Relaxed structures: KRhSe2

Films of KRhSe2 with (11-20) faces were cut to different thicknesses. Each has the bulk's composition, and bare surfaces. Indices refer to the conventional cell of the ordered crystal (R3m). The in-plane lattice was held at the bulk's, and all atoms relaxed.

KRhSe2 (R3m), relaxed in r2SCAN+D3(BJ):
{"group": "R3m", "cell": {"a": 3.817, "c": 21.426}, "sites": [["K", "3a", 0, 0, 0.9998], ["Rh", "3a", 0, 0, 0.831], ["Se", "3a", 0, 0, 0.222], ["Se", "3a", 0, 0, 0.4408]]}

The (11-20) surface of KRhSe2 (R3m), 3.8 Å film, relaxed in r2SCAN:
8
Lattice="7.5447 0.04 0 -1.9863 6.3443 0 0 0 14.9149" pbc="T T F"
K -1.209 3.979 6.173
Se 1.797 2.017 6.308
Se 3.332 5.971 6.31
Rh 3.557 0.822 7.452
Rh 2.564 3.994 7.463
Se 4.325 2.799 8.605
Se 0.803 5.189 8.607
K -0.215 0.807 8.742

The (11-20) surface of KRhSe2 (R3m), 3.8 Å film, relaxed in PBEsol:
8
Lattice="7.4006 0 0 -1.9819 6.3304 0 0 0 14.9149" pbc="T T F"
K -1.207 3.973 6.209
Se 1.761 1.998 6.292
Se 3.227 5.931 6.294
Rh 3.485 0.799 7.456
Rh 2.494 3.964 7.458
Se 4.218 2.766 8.621
Se 0.77 5.163 8.623
K -0.216 0.808 8.706

The (11-20) surface of KRhSe2 (R3m), 3.8 Å film, relaxed in r2SCAN+D3(BJ):
8
Lattice="7.4729 0.0305 0 -1.9752 6.309 0 0 0 14.9149" pbc="T T F"
K -1.202 3.952 6.156
Se 1.764 2 6.304
Se 3.305 5.939 6.304
Rh 3.522 0.815 7.452
Rh 2.535 3.969 7.462
Se 4.292 2.784 8.611
Se 0.777 5.154 8.611
K -0.214 0.797 8.759

The (11-20) surface of KRhSe2 (R3m), 5.7 Å film, relaxed in r2SCAN:
12
Lattice="7.5447 0.04 0 -1.9863 6.3443 0 0 0 16.8298" pbc="T T F"
K 6.533 3.161 5.925
Se 4.931 0.289 6.406
Se 1.955 1.992 6.74
Rh 2.592 4.293 6.958
K 7.384 0.098 8.415
Rh 3.532 1.019 8.415
Se 4.291 3.383 8.415
Se 0.814 5.006 8.415
Rh 2.592 4.293 9.872
Se 1.955 1.992 10.09
Se 4.931 0.289 10.423
K 6.533 3.161 10.904

The (11-20) surface of KRhSe2 (R3m), 5.7 Å film, relaxed in PBEsol:
12
Lattice="7.4006 0 0 -1.9819 6.3304 0 0 0 16.8298" pbc="T T F"
K 6.399 3.122 5.933
Se 4.795 0.27 6.374
Se 1.911 1.985 6.808
Rh 2.551 4.273 6.969
K 7.181 0.054 8.415
Rh 3.477 0.967 8.415
Se 4.226 3.325 8.415
Se 0.777 4.963 8.415
Rh 2.551 4.273 9.861
Se 1.911 1.985 10.022
Se 4.795 0.27 10.455
K 6.399 3.122 10.897

The (11-20) surface of KRhSe2 (R3m), 5.7 Å film, relaxed in r2SCAN+D3(BJ):
12
Lattice="7.4729 0.0305 0 -1.9752 6.309 0 0 0 16.8298" pbc="T T F"
K 6.466 3.166 5.916
Se 4.884 0.285 6.388
Se 1.936 1.96 6.731
Rh 2.565 4.26 6.955
K 7.301 0.101 8.415
Rh 3.499 0.995 8.415
Se 4.262 3.353 8.415
Se 0.785 4.954 8.415
Rh 2.565 4.26 9.875
Se 1.936 1.96 10.099
Se 4.884 0.285 10.442
K 6.466 3.166 10.914

The (11-20) surface of KRhSe2 (R3m), 7.7 Å film, relaxed in r2SCAN:
16
Lattice="7.5447 0.04 0 -1.9863 6.3443 0 0 0 18.7447" pbc="T T F"
K 6.476 3.129 5.985
Se 4.952 0.309 6.469
Se 1.954 1.95 6.599
Rh 2.533 4.3 6.793
K 0.026 0.017 8.277
Rh 3.509 1.081 8.42
Se 4.052 3.5 8.436
Se 0.983 4.989 8.445
Se 5.045 0.328 10.308
Se 1.976 1.816 10.3
Rh 2.516 4.253 10.324
K -0.967 3.189 10.468
Rh 3.526 1.128 11.952
Se 0.961 5.122 12.145
Se 3.958 3.482 12.276
K 5.483 6.301 12.76

The (11-20) surface of KRhSe2 (R3m), 7.7 Å film, relaxed in PBEsol:
16
Lattice="7.4006 0 0 -1.9819 6.3304 0 0 0 18.7447" pbc="T T F"
K 6.338 3.085 6.023
Se 4.788 0.279 6.445
Se 1.966 1.932 6.587
Rh 2.467 4.273 6.8
K 0.003 0.022 8.232
Rh 3.449 1.056 8.433
Se 3.96 3.458 8.448
Se 0.944 4.968 8.464
Se 4.951 0.293 10.296
Se 1.935 1.802 10.281
Rh 2.458 4.221 10.312
K -0.988 3.187 10.513
Rh 3.458 1.107 11.945
Se 0.975 5.097 12.158
Se 3.797 3.444 12.299
K 5.347 6.25 12.722

The (11-20) surface of KRhSe2 (R3m), 7.7 Å film, relaxed in r2SCAN+D3(BJ):
16
Lattice="7.4729 0.0305 0 -1.9752 6.309 0 0 0 18.7447" pbc="T T F"
K 6.41 3.14 5.999
Se 4.909 0.308 6.461
Se 1.927 1.921 6.599
Rh 2.509 4.267 6.787
K 0.017 0.02 8.289
Rh 3.478 1.062 8.421
Se 4.021 3.473 8.435
Se 0.958 4.942 8.442
Se 5.009 0.318 10.31
Se 1.945 1.787 10.302
Rh 2.49 4.216 10.323
K -0.971 3.174 10.455
Rh 3.496 1.112 11.958
Se 0.939 5.075 12.146
Se 3.922 3.462 12.284
K 5.422 6.294 12.746

The (11-20) surface of KRhSe2 (R3m), 9.6 Å film, relaxed in r2SCAN:
20
Lattice="7.5447 0.04 0 -1.9863 6.3443 0 0 0 20.6596" pbc="T T F"
K 6.464 3.112 5.908
Se 4.924 0.323 6.436
Se 1.941 1.964 6.586
Rh 2.528 4.316 6.8
K -0.002 0.031 8.227
Rh 3.501 1.087 8.433
Se 4.033 3.496 8.438
Se 1.006 5.005 8.471
Se 5.048 0.382 10.33
Se 1.983 1.755 10.33
K -0.91 3.118 10.33
Rh 2.528 4.251 10.33
Rh 3.501 1.087 12.227
Se 4.033 3.496 12.221
Se 1.006 5.005 12.189
K -0.002 0.031 12.432
Rh 2.528 4.316 13.859
Se 1.941 1.964 14.073
Se 4.924 0.323 14.223
K 6.464 3.112 14.751

The (11-20) surface of KRhSe2 (R3m), 9.6 Å film, relaxed in PBEsol:
20
Lattice="7.4006 0 0 -1.9819 6.3304 0 0 0 20.6596" pbc="T T F"
K 6.327 3.069 5.952
Se 4.761 0.294 6.427
Se 1.95 1.944 6.58
Rh 2.463 4.289 6.806
K 7.376 0.034 8.213
Rh 3.435 1.063 8.444
Se 3.938 3.454 8.448
Se 0.972 4.984 8.487
Se 4.942 0.349 10.33
Se 1.95 1.743 10.33
K -0.915 3.106 10.33
Rh 2.47 4.221 10.33
Rh 3.435 1.063 12.215
Se 3.938 3.454 12.211
Se 0.972 4.984 12.172
K 7.376 0.034 12.447
Rh 2.463 4.289 13.854
Se 1.95 1.944 14.079
Se 4.761 0.294 14.233
K 6.327 3.069 14.708

The (11-20) surface of KRhSe2 (R3m), 9.6 Å film, relaxed in r2SCAN+D3(BJ):
20
Lattice="7.4729 0.0305 0 -1.9752 6.309 0 0 0 20.6596" pbc="T T F"
K 6.398 3.131 5.942
Se 4.885 0.324 6.433
Se 1.913 1.937 6.592
Rh 2.506 4.286 6.798
K -0.009 0.033 8.248
Rh 3.468 1.068 8.435
Se 4.003 3.469 8.443
Se 0.979 4.957 8.469
Se 5.009 0.367 10.33
Se 1.952 1.726 10.33
K -0.912 3.098 10.33
Rh 2.498 4.212 10.33
Rh 3.468 1.068 12.224
Se 4.003 3.469 12.217
Se 0.979 4.957 12.19
K -0.009 0.033 12.411
Rh 2.506 4.286 13.861
Se 1.913 1.937 14.068
Se 4.885 0.324 14.226
K 6.398 3.131 14.718
